Relaxed structures from a DFT study of interstitial N in AlSb (F-43m)

They can include metastable forms and reference structures, such as a clean host or a free molecule. Learned potentials proposed many of the starting structures, and made any amorphous part.

A periodic cell (Al64NSb64, charge -2, atomic moments summing to 0.5 μB), relaxed in r2SCAN+rVV10:
129
Lattice="-12.3163 0 12.3163 0 12.3163 12.3163 -12.3163 12.3163 0" pbc="T T T"
Al -6.133 6.15 0.063
Al -9.255 9.27 0.057
Al -3.083 0.005 3.083
Al -6.168 3.088 3.079
Al -9.235 6.167 3.076
Al -12.316 9.24 3.077
Sb -4.614 4.629 4.613
Sb -7.696 7.712 4.617
Sb -10.777 10.792 4.613
Sb -13.856 13.87 4.615
Al -6.136 0.08 6.139
Al -0.06 6.144 6.14
Al -15.336 9.27 6.137
Al -9.264 15.348 6.129
Al -9.236 3.079 6.158
Al -3.08 3.089 6.168
Al -12.317 6.167 6.16
Al -6.157 6.165 6.156
Al -9.237 9.25 6.157
Al -12.321 12.325 6.165
Sb -7.697 4.627 7.698
Sb -10.775 7.712 7.7
Sb -4.617 7.706 7.698
Sb -13.854 10.813 7.712
Sb -7.695 10.791 7.698
Sb -16.905 13.87 7.715
Sb -10.801 13.857 7.707
Sb -13.86 16.916 7.712
Al -6.157 3.081 9.238
Al -9.239 6.164 9.239
Al -3.074 6.162 9.238
Al -6.156 9.246 9.239
Al -12.323 9.251 9.241
Al -9.238 12.331 9.241
Al -9.254 0.077 9.258
Al -15.331 6.151 9.261
Al -0.055 9.267 9.257
Al -15.462 12.258 9.307
Al -12.281 15.434 9.291
Al -6.127 15.351 9.267
Sb -17.102 10.617 10.607
Sb -10.667 17.039 10.666
Sb -10.782 4.627 10.781
Sb -13.855 7.73 10.803
Sb -7.697 7.706 10.778
Sb -10.78 10.793 10.785
Sb -4.614 10.79 10.778
Sb -13.868 13.849 10.767
Sb -19.995 13.867 10.805
Sb -7.705 13.859 10.803
Sb -16.931 16.94 10.779
Sb -13.862 20.012 10.799
Al -18.399 12.259 12.248
Al -12.309 0.006 12.309
Al -15.397 3.095 12.313
Al -9.224 3.087 12.313
Al -12.319 6.188 12.316
Al -6.156 6.162 12.32
Al -9.238 9.247 12.325
Al -3.077 9.24 12.316
Al -15.453 9.334 12.257
Al -12.329 12.337 12.336
Al -6.166 12.323 12.322
Al -15.388 15.392 12.322
Al -9.291 15.438 12.284
Al -12.268 18.446 12.269
Sb -16.939 13.849 13.843
Sb -19.997 16.914 13.85
Sb -16.909 20.012 13.848
Sb -13.858 4.637 13.854
Sb -16.909 7.731 13.855
Sb -10.797 7.72 13.857
Sb -19.996 10.813 13.855
Sb -13.847 10.763 13.864
Sb -7.711 10.809 13.856
Sb -23.093 13.869 13.855
Sb -10.763 13.852 13.874
Sb -4.616 13.867 13.855
Sb -13.854 16.947 13.856
Sb -7.708 16.922 13.862
Sb -10.797 20.014 13.862
Sb -13.854 23.103 13.854
Al -9.252 6.141 15.334
Al -6.135 9.267 15.338
Al -12.315 3.097 15.395
Al -15.395 6.19 15.392
Al -18.47 9.252 15.387
Al -21.542 12.326 15.388
Al -15.373 12.336 15.383
Al -18.413 15.434 15.428
Al -12.318 15.395 15.393
Al -15.439 18.444 15.442
Al -12.246 9.319 15.463
Al -9.306 12.254 15.465
Sb -20.003 20.009 16.743
Sb -13.855 7.723 16.913
Sb -16.926 10.793 16.93
Sb -20.002 13.859 16.908
Sb -13.837 13.852 16.949
Sb -7.712 13.869 16.905
Sb -10.775 16.944 16.935
Sb -23.091 16.951 16.936
Sb -13.848 20.014 16.911
Sb -16.94 23.101 16.941
Sb -17.043 17.041 17.044
Sb -10.601 10.611 17.11
Al -12.245 12.254 18.404
Al -15.425 15.44 18.421
Al -15.388 9.247 18.473
Al -18.468 12.332 18.471
Al -18.92 18.952 18.922
Al -21.123 21.151 18.9
Sb -13.855 10.809 19.998
Sb -16.907 13.861 20.004
Sb -10.803 13.868 19.998
Sb -20.014 16.747 20.016
Sb -13.848 16.922 20.004
Sb -23.28 20.01 20.022
Sb -16.742 20.01 20.005
N -20.007 20.058 20.013
Sb -20.007 23.299 20.017
Al -21.098 18.957 21.101
Al -18.893 21.151 21.13
Al -15.389 12.324 21.542
Al -12.315 15.402 21.541
Sb -13.856 13.866 23.092
Sb -16.934 16.957 23.092
Sb -23.085 23.098 23.085
Sb -20.021 20.011 23.284

A periodic cell (Al64NSb64, charge -3), relaxed in r2SCAN+rVV10:
129
Lattice="-12.3163 0 12.3163 0 12.3163 12.3163 -12.3163 12.3163 0" pbc="T T T"
Al -6.141 6.146 0.057
Al -9.252 9.257 0.058
Sb -4.614 4.611 4.614
Sb -7.694 7.697 4.614
Sb -10.78 10.778 4.616
Sb -13.855 13.855 4.623
Al -6.136 0.063 6.14
Al -0.049 6.144 6.147
Al -15.332 9.252 6.137
Al -9.248 15.345 6.143
Al -6.155 6.153 6.157
Al -9.237 9.237 6.158
Al -12.309 12.323 6.177
Al -15.387 15.399 6.178
Sb -7.697 4.608 7.699
Sb -10.778 7.696 7.701
Sb -4.612 7.693 7.7
Sb -13.853 10.805 7.711
Sb -7.697 10.779 7.701
Sb -16.898 13.854 7.716
Sb -10.798 13.866 7.718
Sb -13.843 16.907 7.721
Al -9.239 6.149 9.242
Al -12.323 9.241 9.243
Al -6.155 9.235 9.24
Al -9.237 12.329 9.243
Al -18.465 15.384 9.243
Al -15.379 18.47 9.243
Al -9.254 0.064 9.258
Al -15.337 6.143 9.254
Al -0.054 9.255 9.255
Al -15.447 12.255 9.321
Al -6.14 15.348 9.252
Al -12.251 15.454 9.33
Sb -17.084 10.617 10.621
Sb -10.608 17.094 10.613
Sb -10.783 4.61 10.784
Sb -13.857 7.715 10.807
Sb -7.695 7.692 10.783
Sb -10.779 10.783 10.785
Sb -4.615 10.777 10.783
Sb -19.994 13.856 10.81
Sb -13.852 13.853 10.761
Sb -7.713 13.867 10.802
Sb -16.921 16.926 10.784
Sb -13.847 19.996 10.808
Al -12.317 6.173 12.321
Al -9.238 9.237 12.327
Al -15.446 9.325 12.264
Al -18.386 12.257 12.259
Al -12.326 12.334 12.335
Al -6.176 12.32 12.313
Al -21.535 15.395 12.325
Al -15.371 15.379 12.332
Al -9.323 15.456 12.256
Al -12.249 18.384 12.252
Al -18.467 18.466 12.328
Al -15.393 21.533 12.319
Sb -7.717 16.91 13.849
Sb -10.803 19.995 13.849
Sb -13.857 4.619 13.859
Sb -16.905 7.718 13.854
Sb -10.8 7.71 13.862
Sb -19.996 10.807 13.856
Sb -13.848 10.764 13.862
Sb -7.708 10.802 13.857
Sb -23.092 13.855 13.86
Sb -16.945 13.855 13.854
Sb -10.753 13.855 13.859
Sb -4.62 13.854 13.855
Sb -19.99 16.904 13.866
Sb -13.847 16.952 13.853
Sb -16.9 19.989 13.862
Sb -13.855 23.089 13.858
Al -9.247 6.14 15.343
Al -6.134 9.251 15.337
Al -15.394 6.176 15.397
Al -18.468 9.244 15.389
Al -21.534 12.32 15.401
Al -15.375 12.335 15.383
Al -24.627 15.402 15.405
Al -12.327 15.379 15.377
Al -6.176 15.396 15.389
Al -9.239 18.473 15.384
Al -12.316 21.532 15.394
Al -15.4 24.627 15.402
Al -12.254 9.316 15.457
Al -9.317 12.252 15.453
Al -18.379 15.452 15.457
Al -15.45 18.376 15.454
Sb -20.011 20.019 16.752
Sb -13.851 7.713 16.911
Sb -16.925 10.786 16.931
Sb -19.991 13.863 16.91
Sb -7.713 13.852 16.902
Sb -23.085 16.942 16.942
Sb -10.779 16.928 16.926
Sb -13.857 19.988 16.904
Sb -16.938 23.088 16.941
Sb -13.85 13.858 16.952
Sb -10.616 10.617 17.094
Sb -17.092 17.094 17.097
Al -12.257 12.256 18.391
Al -15.452 15.455 18.387
Al -15.386 9.239 18.474
Al -18.469 12.326 18.476
Al -9.241 15.382 18.469
Al -12.322 18.468 18.472
Al -18.907 18.926 18.912
Al -21.115 21.135 18.908
Sb -13.854 10.805 20
Sb -16.906 13.866 19.997
Sb -10.806 13.854 19.998
Sb -20.011 16.764 20.012
Sb -13.861 16.907 19.996
Sb -23.269 20.019 20.017
N -20.004 20.034 20.011
Sb -16.747 20.019 20.014
Sb -20.009 23.289 20.018
Al -21.102 18.93 21.108
Al -18.898 21.135 21.124
Al -15.398 12.318 21.537
Al -12.322 15.393 21.537
Sb -13.859 13.855 23.093
Sb -16.939 16.945 23.089
Sb -23.085 23.089 23.088
Sb -20.012 20.02 23.275
Al -15.403 15.402 24.628
Al -24.627 24.626 24.629

A periodic cell (Al64NSb64, charge -1), relaxed in r2SCAN+rVV10:
129
Lattice="-12.3163 0 12.3163 0 12.3163 12.3163 -12.3163 12.3163 0" pbc="T T T"
Al -15.275 12.288 2.985
Al -0.057 3.225 3.253
Al -9.137 12.253 3.305
Sb -4.612 4.617 4.607
Sb -7.702 7.707 4.604
Sb -10.783 10.697 4.694
Sb -13.897 13.87 4.666
Al -6.157 6.165 6.132
Al -3.104 3.08 6.183
Al -0.012 6.205 6.219
Al -9.238 9.187 6.207
Al -3.09 9.24 6.161
Al -12.319 12.318 6.16
Al -6.111 12.302 6.239
Al -9.233 15.406 6.192
Sb -7.696 4.621 7.661
Sb -10.801 7.662 7.697
Sb -4.624 7.689 7.696
Sb -7.693 10.746 7.723
Sb -13.864 10.768 7.689
Sb -16.942 13.827 7.67
Sb -10.777 13.847 7.708
Sb -13.868 16.934 7.714
Al -6.136 3.077 9.175
Al -9.236 6.152 9.213
Al -12.323 9.23 9.228
Al -0.018 9.24 9.248
Al -15.405 12.306 9.228
Al -9.229 12.31 9.243
Al -12.317 15.394 9.241
Al -6.151 9.215 9.265
Al -3.048 12.305 9.281
Al -15.408 18.475 9.253
Sb -10.804 4.645 10.711
Sb -19.961 13.845 10.672
Sb -13.867 7.695 10.767
Sb -7.704 7.663 10.784
Sb -4.602 10.745 10.791
Sb -16.95 10.772 10.771
Sb -10.779 10.767 10.771
Sb -13.865 13.848 10.768
Sb -7.686 13.849 10.782
Sb -16.958 16.919 10.767
Sb -10.775 16.935 10.779
Sb -13.877 20.015 10.784
Al -11.937 0.327 12.122
Al -9.466 2.823 12.102
Al -15.371 3.074 12.312
Al -18.459 6.173 12.309
Al -12.31 6.158 12.293
Al -15.407 9.234 12.306
Al -9.238 9.225 12.311
Al -21.563 9.259 12.31
Al -18.493 12.338 12.286
Al -12.321 12.311 12.308
Al -6.136 12.306 12.311
Al -15.409 15.389 12.306
Al -9.231 15.393 12.312
Al -18.595 18.336 12.34
Al -12.321 18.484 12.309
Al -15.397 21.539 12.379
N -22.912 13.819 12.508
Sb -13.721 23.205 13.634
Sb -13.864 10.77 13.848
Sb -7.69 10.765 13.844
Sb -16.948 13.849 13.849
Sb -10.777 13.849 13.847
Sb -4.588 13.842 13.848
Sb -20.226 16.711 13.774
Sb -13.865 16.932 13.841
Sb -7.685 16.941 13.841
Sb -17 19.927 13.813
Sb -10.78 20.027 13.847
Sb -13.844 4.631 13.856
Sb -16.944 7.716 13.871
Sb -10.779 7.686 13.852
Sb -20.047 10.829 13.854
Sb -23.427 13.533 14.516
Al -12.34 21.64 15.308
Al -15.391 6.169 15.392
Al -12.319 9.232 15.389
Al -18.502 9.276 15.38
Al -15.405 12.313 15.389
Al -9.231 12.307 15.381
Al -18.532 15.38 15.36
Al -12.325 15.393 15.379
Al -6.138 15.392 15.37
Al -21.55 18.422 15.351
Al -15.419 18.468 15.382
Al -9.236 18.482 15.374
Al -18.458 21.527 15.37
Sb -16.873 23.094 16.845
Sb -13.858 7.704 16.943
Sb -16.943 10.78 16.94
Sb -10.778 10.773 16.924
Sb -13.858 13.847 16.925
Sb -7.686 13.856 16.905
Sb -16.972 16.916 16.898
Sb -10.773 16.931 16.907
Sb -20.013 19.979 16.888
Sb -13.85 20.051 16.856
Sb -19.933 13.867 17.048
Sb -23.073 17.022 17.03
Al -9.236 9.206 18.435
Al -6.116 12.292 18.393
Al -15.429 15.38 18.444
Al -12.331 18.499 18.403
Al -15.388 21.554 18.435
Al -12.312 12.317 18.474
Al -9.238 15.386 18.451
Al -18.48 18.466 18.461
Sb -13.883 16.96 19.927
Sb -19.975 23.068 19.922
Sb -13.86 10.777 20.01
Sb -10.77 13.856 20.007
Sb -20.004 16.944 20.04
Sb -23.085 20.04 20.043
Sb -16.929 20.015 19.983
Sb -16.897 13.851 20.067
Al -12.349 15.444 21.483
Al -15.392 18.474 21.522
Al -18.472 21.554 21.521
Al -21.496 24.596 21.484
Al -18.459 15.403 21.573
Al -21.546 18.49 21.572
Sb -23.051 23.073 23.022
Sb -13.831 13.896 23.061
Sb -16.911 16.945 23.098
Sb -20 20.036 23.1

A periodic cell (Al64NSb64, charge +1), relaxed in r2SCAN+rVV10:
129
Lattice="-12.3163 0 12.3163 0 12.3163 12.3163 -12.3163 12.3163 0" pbc="T T T"
Al -3.025 6.032 3.147
Al -9.231 6.166 3.073
Al -12.3 9.249 3.087
Al -12.275 15.325 3.091
Sb -7.694 7.742 4.574
Sb -10.739 10.808 4.58
Sb -13.849 13.819 4.629
Sb -4.634 4.571 4.653
Al -6.149 6.205 6.122
Al -9.244 9.251 6.141
Al -9.249 15.323 6.117
Al -9.238 3.11 6.157
Al -12.324 6.185 6.168
Al -15.406 9.297 6.225
Al -18.465 12.324 6.161
Al -12.38 12.268 6.221
Al -6.146 12.291 6.151
Al -15.379 15.373 6.165
Al -12.308 18.446 6.153
Sb -7.736 4.717 7.659
Sb -4.607 7.7 7.696
Sb -10.822 7.759 7.703
Sb -7.695 10.766 7.693
Sb -10.787 13.818 7.692
Sb -16.975 13.909 7.686
Sb -13.852 16.922 7.697
Sb -14.054 10.881 7.895
Al -12.316 3.075 9.239
Al -6.196 3.176 9.175
Al -9.268 6.222 9.235
Al -6.152 9.236 9.235
Al -12.382 9.298 9.246
Al -9.238 12.297 9.235
Al -3.071 12.299 9.23
Al -12.325 15.368 9.224
Al -6.164 15.352 9.225
Al -9.308 18.344 9.184
Al -15.389 18.469 9.233
Al -15.686 12.514 9.528
N -16.932 11.995 10.745
Sb -20.06 13.952 10.709
Sb -10.777 4.633 10.758
Sb -13.834 7.634 10.764
Sb -7.699 7.714 10.782
Sb -10.784 10.774 10.784
Sb -4.613 10.773 10.774
Sb -7.703 13.833 10.779
Sb -13.844 13.905 10.823
Sb -16.933 16.941 10.776
Sb -10.813 16.882 10.793
Sb -13.852 20.016 10.767
Sb -17.186 10.009 11.03
Al -18.116 12.676 11.95
Al -9.244 3.117 12.32
Al -12.298 6.123 12.348
Al -6.15 6.173 12.31
Al -21.496 9.242 12.273
Al -9.24 9.242 12.326
Al -3.074 9.236 12.312
Al -12.315 12.323 12.311
Al -6.158 12.302 12.317
Al -9.249 15.36 12.321
Al -3.068 15.353 12.322
Al -6.165 18.387 12.323
Al -12.28 18.518 12.308
Al -12.308 24.609 12.305
Al -15.334 15.492 12.356
Al -15.258 9.004 12.55
Sb -19.708 10.79 13.549
Sb -23.048 13.816 13.824
Sb -13.818 4.545 13.864
Sb -10.777 7.698 13.863
Sb -13.844 10.793 13.88
Sb -7.707 10.783 13.866
Sb -10.794 13.848 13.877
Sb -4.621 13.834 13.862
Sb -16.869 13.946 13.896
Sb -7.717 16.891 13.877
Sb -20.009 16.957 13.853
Sb -13.817 17.032 13.896
Sb -16.937 20.031 13.859
Sb -10.733 20.057 13.853
Sb -13.849 23.083 13.855
Sb -16.936 7.516 13.959
Al -18.431 9.242 15.336
Al -21.424 12.274 15.266
Al -12.313 9.223 15.414
Al -6.166 9.242 15.399
Al -15.394 12.328 15.411
Al -9.248 12.313 15.409
Al -18.477 15.429 15.4
Al -12.315 15.426 15.398
Al -6.162 15.361 15.41
Al -21.557 18.472 15.401
Al -15.392 18.537 15.427
Al -15.393 24.615 15.396
Sb -13.848 7.669 16.939
Sb -16.919 10.759 16.924
Sb -10.783 10.771 16.946
Sb -19.982 13.814 16.891
Sb -13.845 13.871 16.933
Sb -23.083 16.906 16.926
Sb -16.916 16.946 16.933
Sb -10.782 16.964 16.941
Sb -20.02 20.015 16.937
Sb -16.942 23.091 16.942
Sb -7.716 13.848 16.955
Sb -13.862 20.075 16.983
Al -15.38 9.224 18.471
Al -9.25 9.225 18.477
Al -12.316 12.324 18.473
Al -15.397 15.392 18.475
Al -18.506 18.436 18.454
Sb -13.844 10.772 20.003
Sb -16.926 13.834 20.003
Sb -10.774 13.871 20.002
Sb -20.023 16.86 19.977
Sb -13.85 16.929 20.009
Sb -16.925 19.948 19.991
Sb -23.094 19.986 20.008
Sb -20.031 23.11 20.009
Al -18.709 21.313 21.422
Al -12.312 9.224 21.539
Al -9.254 12.328 21.552
Al -15.41 18.422 21.568
Sb -13.845 13.835 23.084
Sb -16.936 16.876 23.093
Sb -20.121 19.828 23.095
Sb -23.082 23.077 23.077

A periodic cell (Al64NSb64, atomic moments summing to 0.5 μB), relaxed in r2SCAN+rVV10:
129
Lattice="-12.3163 0 12.3163 0 12.3163 12.3163 -12.3163 12.3163 0" pbc="T T T"
Al -3.057 6.067 3.142
Al -9.236 6.185 3.077
Al -12.302 9.26 3.099
Al -15.397 12.313 3.093
Al -12.293 15.345 3.096
Sb -7.696 7.768 4.568
Sb -10.782 10.831 4.622
Sb -13.86 13.839 4.645
Sb -4.641 4.593 4.659
Al -6.165 6.225 6.12
Al -9.258 9.261 6.142
Al -9.255 15.343 6.134
Al -6.15 0.023 6.17
Al -9.241 3.115 6.158
Al -12.328 6.185 6.169
Al -15.408 9.29 6.228
Al -15.391 15.398 6.171
Al -12.413 12.275 6.254
Sb -7.734 4.723 7.658
Sb -4.615 7.718 7.693
Sb -10.822 7.76 7.705
Sb -7.706 10.782 7.692
Sb -10.804 13.838 7.702
Sb -16.974 13.927 7.691
Sb -13.856 16.949 7.698
Sb -14.077 10.879 7.917
Al -9.236 0.02 9.248
Al -6.202 3.181 9.182
Al -9.272 6.217 9.236
Al -3.08 6.174 9.237
Al -12.386 9.29 9.247
Al -6.161 9.252 9.234
Al -9.251 12.313 9.239
Al -12.332 15.395 9.233
Al -6.169 15.369 9.228
Al -9.303 18.381 9.215
Al -15.693 12.516 9.534
Sb -20.038 13.95 10.723
Sb -10.758 4.61 10.762
Sb -13.798 7.606 10.767
Sb -7.705 7.722 10.78
Sb -10.795 10.783 10.785
Sb -4.62 10.787 10.777
N -16.931 12.007 10.751
Sb -7.71 13.847 10.782
Sb -13.851 13.923 10.818
Sb -10.819 16.907 10.799
Sb -16.936 16.957 10.777
Sb -13.853 20.034 10.773
Sb -17.145 9.993 10.985
Al -18.137 12.608 11.974
Al -9.236 3.097 12.326
Al -12.281 6.098 12.338
Al -6.157 6.18 12.314
Al -9.249 9.249 12.324
Al -21.472 9.283 12.301
Al -3.077 9.253 12.319
Al -24.62 12.309 12.315
Al -12.326 12.339 12.309
Al -6.164 12.316 12.322
Al -9.252 15.383 12.323
Al -3.071 15.37 12.327
Al -6.161 18.419 12.32
Al -12.28 18.54 12.322
Al -15.342 15.497 12.36
Al -15.238 8.995 12.494
Sb -19.776 10.89 13.617
Sb -13.835 4.571 13.877
Sb -16.933 7.566 13.942
Sb -10.783 7.696 13.858
Sb -13.857 10.795 13.861
Sb -7.71 10.786 13.868
Sb -23.063 13.833 13.85
Sb -4.624 13.848 13.868
Sb -16.882 13.945 13.876
Sb -10.794 13.86 13.874
Sb -7.716 16.916 13.873
Sb -20.014 16.958 13.855
Sb -13.818 17.039 13.891
Sb -16.939 20.037 13.862
Sb -10.729 20.084 13.853
Sb -13.851 23.099 13.864
Al -18.46 9.283 15.311
Al -21.461 12.263 15.3
Al -9.244 6.162 15.401
Al -12.321 9.236 15.397
Al -6.166 9.248 15.406
Al -15.406 12.336 15.394
Al -9.249 12.324 15.408
Al -18.486 15.409 15.39
Al -12.317 15.433 15.398
Al -6.166 15.383 15.41
Al -15.396 18.533 15.431
Sb -13.857 7.688 16.933
Sb -16.931 10.774 16.917
Sb -10.781 10.77 16.939
Sb -20.01 13.832 16.903
Sb -13.845 13.865 16.923
Sb -23.092 16.922 16.934
Sb -16.924 16.923 16.913
Sb -10.782 16.97 16.94
Sb -20.017 20.012 16.94
Sb -7.714 13.859 16.953
Sb -13.866 20.076 16.98
Sb -16.944 23.1 16.953
Al -18.498 18.413 18.438
Al -15.389 9.245 18.465
Al -18.475 12.309 18.461
Al -12.311 12.328 18.468
Al -15.395 15.388 18.466
Al -24.627 18.473 18.47
Al -21.554 21.553 18.48
Sb -13.847 10.785 20.004
Sb -16.935 13.846 20.003
Sb -10.766 13.864 20.003
Sb -20.037 16.886 19.993
Sb -13.851 16.923 20.007
Sb -16.928 19.921 19.955
Sb -23.091 20.005 20.015
Sb -20.018 23.111 20.018
Al -18.656 21.305 21.398
Al -12.309 9.244 21.547
Al -15.392 12.316 21.548
Al -12.31 15.388 21.551
Al -15.404 18.429 21.561
Sb -13.846 13.846 23.092
Sb -16.937 16.891 23.095
Sb -20.104 19.878 23.094
Sb -23.076 23.09 23.088

A periodic cell (Al64NSb64, charge -1), relaxed in r2SCAN+rVV10:
129
Lattice="-12.3163 0 12.3163 0 12.3163 12.3163 -12.3163 12.3163 0" pbc="T T T"
Al -3.081 6.101 3.118
Al -9.229 6.182 3.069
Al -12.3 9.247 3.091
Al -15.397 12.309 3.091
Al -9.245 12.251 3.08
Al -12.313 15.366 3.09
Sb -4.639 4.612 4.638
Sb -7.689 7.775 4.552
Sb -13.866 13.848 4.641
Sb -10.853 10.814 4.686
Al -3.083 3.098 6.149
Al -6.168 6.227 6.111
Al -9.252 9.252 6.133
Al -9.231 3.105 6.156
Al -12.317 6.169 6.157
Al -15.396 9.267 6.21
Al -18.464 12.325 6.18
Al -9.255 15.361 6.152
Al -12.447 12.281 6.28
Sb -7.723 4.713 7.658
Sb -10.805 7.743 7.69
Sb -4.61 7.718 7.687
Sb -7.703 10.783 7.681
Sb -10.806 13.84 7.704
Sb -16.96 13.938 7.662
Sb -13.854 16.946 7.693
Sb -14.071 10.858 7.906
Al -6.196 3.159 9.18
Al -9.266 6.203 9.233
Al -3.08 6.169 9.236
Al -12.368 9.272 9.229
Al -6.158 9.253 9.225
Al -21.525 12.314 9.245
Al -9.251 12.307 9.233
Al -12.319 15.401 9.238
Al -6.162 15.377 9.229
Al -9.285 18.409 9.24
Al -15.652 12.516 9.482
Sb -13.764 7.591 10.748
N -16.885 12.046 10.685
Sb -20.018 13.923 10.726
Sb -10.74 4.588 10.768
Sb -7.698 7.718 10.774
Sb -10.793 10.775 10.778
Sb -4.613 10.784 10.772
Sb -7.705 13.844 10.774
Sb -13.829 13.925 10.803
Sb -16.933 16.946 10.774
Sb -10.807 16.915 10.795
Sb -13.847 20.031 10.77
Sb -17.312 10.069 11.163
Al -18.111 12.541 11.94
Al -12.269 6.088 12.324
Al -6.154 6.169 12.311
Al -9.245 9.242 12.319
Al -3.07 9.248 12.318
Al -21.441 9.322 12.341
Al -24.611 12.319 12.316
Al -12.336 12.321 12.308
Al -6.161 12.312 12.318
Al -21.537 15.381 12.325
Al -9.25 15.379 12.32
Al -3.074 15.379 12.317
Al -6.162 18.444 12.318
Al -12.274 18.534 12.326
Al -15.276 9.006 12.374
Al -15.342 15.469 12.353
Sb -19.892 11.007 13.723
Sb -13.874 10.755 13.827
Sb -10.717 20.087 13.845
Sb -13.851 4.593 13.87
Sb -16.93 7.607 13.918
Sb -10.776 7.685 13.853
Sb -7.704 10.78 13.865
Sb -23.079 13.849 13.873
Sb -10.791 13.846 13.864
Sb -4.619 13.847 13.861
Sb -16.886 13.911 13.854
Sb -20.01 16.943 13.854
Sb -7.709 16.914 13.864
Sb -13.819 17.024 13.883
Sb -16.933 20.03 13.859
Sb -13.845 23.1 13.859
Al -18.5 9.324 15.272
Al -12.322 9.235 15.381
Al -15.399 12.312 15.369
Al -9.244 12.318 15.407
Al -18.483 15.371 15.375
Al -12.312 15.418 15.392
Al -6.162 15.382 15.406
Al -21.555 18.467 15.4
Al -15.396 18.511 15.427
Al -18.477 21.555 15.405
Sb -13.861 7.696 16.926
Sb -16.942 10.776 16.904
Sb -10.767 10.753 16.937
Sb -20.037 13.845 16.917
Sb -13.84 13.843 16.91
Sb -23.099 16.927 16.938
Sb -16.929 16.895 16.901
Sb -10.77 16.958 16.929
Sb -20.009 19.999 16.94
Sb -7.703 13.849 16.952
Sb -13.856 20.055 16.964
Sb -16.939 23.092 16.951
Al -18.476 12.319 18.449
Al -18.484 18.397 18.432
Al -12.315 6.168 18.472
Al -15.394 9.257 18.455
Al -12.297 12.319 18.462
Al -15.383 15.374 18.453
Al -21.529 21.55 18.493
Sb -16.911 19.904 19.927
Sb -13.844 10.787 20.002
Sb -16.933 13.849 19.999
Sb -10.748 13.846 20.002
Sb -20.036 16.902 20.008
Sb -13.837 16.905 19.996
Sb -23.086 20.01 20.02
Sb -19.975 23.074 20.043
Al -18.533 21.317 21.45
Al -15.387 12.32 21.545
Al -12.292 15.377 21.544
Al -15.383 18.428 21.542
Al -12.301 9.253 21.552
Sb -13.842 13.852 23.089
Sb -16.935 16.91 23.09
Sb -20.088 19.919 23.092
Sb -23.067 23.093 23.098

A periodic cell (Al27NSb27, charge -1), relaxed in r2SCAN+rVV10:
55
Lattice="9.2372 0 -9.2372 0 9.2372 -9.2372 9.2372 9.2372 0" pbc="T T T"
Sb 10.756 10.776 -16.963
Sb 13.707 13.944 -16.956
Sb 16.897 16.903 -16.983
Al 12.284 9.228 -15.411
Al 15.268 12.399 -15.431
Al 12.316 15.352 -15.147
Sb 7.629 10.76 -13.98
Sb 10.739 7.677 -13.892
Sb 13.821 10.782 -13.871
Sb 16.902 13.843 -13.878
Sb 10.752 13.759 -13.741
Sb 13.954 16.904 -13.746
Al 9.163 9.257 -12.395
Al 15.376 9.253 -12.335
Al 9.189 15.353 -12.288
Al 6.239 6.139 -12.221
Al 12.332 12.26 -12.225
Sb 13.87 7.596 -10.97
Sb 10.753 4.586 -10.915
Sb 10.715 10.719 -10.794
Sb 4.568 10.789 -10.813
Sb 16.931 10.781 -10.792
Sb 7.625 13.797 -10.789
Sb 10.757 16.899 -10.784
Sb 7.73 7.745 -10.729
Sb 13.903 13.826 -10.73
Al 12.052 8.805 -9.529
Al 9.575 6.392 -9.355
Al 12.251 3.104 -9.295
Al 15.329 6.148 -9.281
Al 6.097 9.243 -9.269
Al 9.188 12.27 -9.259
Al 6.248 3.089 -9.153
Al 12.302 15.353 -9.245
N 11.048 7.379 -9.015
Sb 13.744 10.585 -7.968
Sb 7.913 4.791 -7.782
Sb 4.593 7.683 -7.71
Sb 7.568 10.827 -7.707
Sb 10.743 13.802 -7.728
Sb 11.08 8.124 -7.034
Al 15.287 9.21 -6.258
Al 12.278 12.106 -6.321
Al 9.23 3.104 -6.186
Al 6.174 6.102 -6.237
Al 9.204 15.368 -6.199
Al 8.961 9.259 -6.086
Sb 4.585 4.477 -4.823
Sb 7.59 7.625 -4.571
Sb 10.707 10.721 -4.647
Al 3.093 6.037 -3.251
Al 6.115 3.048 -3.163
Al 12.286 9.204 -3.101
Al 9.213 12.279 -3.127
Al 9.216 9.218 -0.024

A periodic cell (Al27NSb27, charge +1), relaxed in r2SCAN+rVV10:
55
Lattice="9.2372 0 -9.2372 0 9.2372 -9.2372 9.2372 9.2372 0" pbc="T T T"
Sb 10.583 11.019 -16.864
Sb 13.85 13.882 -16.941
Sb 16.921 16.966 -16.928
Al 9.238 6.181 -15.414
Al 6.169 9.239 -15.357
Al 12.327 15.394 -15.374
Sb 10.784 7.742 -13.913
Sb 13.846 10.782 -13.887
Sb 16.92 13.874 -13.898
Sb 7.645 10.81 -13.808
Sb 10.83 13.917 -13.75
Sb 13.827 16.967 -13.835
Al 9.261 9.29 -12.367
Al 15.389 15.397 -12.359
Al 12.297 12.258 -12.317
Al 3.08 9.259 -12.245
Al 6.127 12.276 -12.179
Al 9.317 15.462 -12.18
Sb 10.851 4.61 -10.926
Sb 7.66 7.775 -10.876
Sb 16.941 10.714 -10.878
Sb 13.835 7.692 -10.771
Sb 13.812 13.884 -10.82
Sb 10.771 10.765 -10.741
Sb 7.717 13.873 -10.748
Sb 4.596 10.741 -10.639
Sb 10.845 16.99 -10.613
Al 9.382 6.287 -9.512
Al 15.148 12.034 -9.429
Al 9.225 0.08 -9.17
Al 12.259 3.126 -9.206
Al 15.402 6.174 -9.235
Al 6.17 9.181 -9.151
Al 12.256 9.167 -9.217
Al 9.248 12.331 -9.213
Al 3.165 6.177 -9.118
Sb 7.719 4.462 -8.53
Sb 10.718 7.636 -7.663
Sb 7.713 10.782 -7.683
Sb 10.794 13.858 -7.672
Sb 13.78 10.698 -7.649
Sb 4.814 7.552 -7.53
N 7.798 4.769 -6.522
Al 3.066 9.283 -6.222
Al 6.147 12.323 -6.181
Al 3.077 3.092 -6.122
Al 9.23 9.243 -6.137
Al 8.935 3.46 -5.91
Al 6.482 5.887 -5.92
Sb 4.654 4.554 -4.559
Sb 10.794 10.76 -4.605
Sb 7.777 7.718 -4.523
Al 3.124 6.203 -3.174
Al 6.098 9.195 -3.123
Al 9.216 12.327 -3.145
